Computed properties of LaSn2NbO6 (R-3)

LaSn2NbO6 was derived from LaSn2TaO6 (R-3; itself made from Ba2LaTaO6 by substitution) by replacing Ta by Nb.

How was it computed?
VASP relaxed the cell in r2SCAN, with PBE PAW potentials (O, Nb_sv, Sn_d, La), a 520 eV cutoff, Gaussian smearing of 0.02 eV. That geometry also served for the hybrid PBE0@PBE (GPAW). A copy was also relaxed with PBEsol (VASP) and the machine-learned potential SevenNet-0.

Computing times, on virtual CPUs of a shared Intel Xeon server
Method | k-points | One run
r2SCAN (VASP) | 5×5×5 | not given
PBEsol (VASP) | 5×5×5 | not given
LAK (VASP) | 5×5×5 | not given
PBE0@PBE (GPAW) | 3×3×3 | 3.2 min on 4 CPUs
SevenNet-0 | n/a | under 1 s on 1 CPU
One run is the wall time to compute the 10-atom cell from scratch, at fixed geometry with those k-points, plus any analysis of its bands, orbitals and charges, which differs between methods.

A machine-learned potential finds that this structure, once disturbed, distorts and gains at least 42 meV per atom. The PBE0@PBE k-mesh misses a band edge, which was reached by a step of 0.34 eV along the r2SCAN bands.

Where are the atoms?
Trigonal, R-3 (No. 148, hexagonal axes), with a = 6.317 Å, c = 13.289 Å
O 18f (0.1166, 0.4014, 0.0708)
Sn 6c (0, 0, 0.2791)
La 3a (0, 0, 0)
Nb 3b (0, 0, 1/2)

La has 6 O at 2.45 Å.

What does the calculation predict?
Property | r2SCAN | PBE0@PBE | PBEsol | SevenNet-0
Band gap (eV) | 2.40 | 4.24 | 2.01 | n/a
Formation energy (eV/atom) | −2.444 | n/a | −2.326 | −2.217
Volume per atom (Å³) | 15.31 | n/a | 14.92 | 15.95
Harmonic-mean electron mass (m_e) | 0.944 | n/a | 0.866 | n/a
Harmonic-mean hole mass (m_e) | 0.69 | n/a | 0.65 | n/a

In r2SCAN the gap is indirect; the valence edge is mainly O p and Sn s; the conduction edge is mainly Nb d.

What is known of its stability?
At 0 K, SevenNet-0 finds it unstable against strain.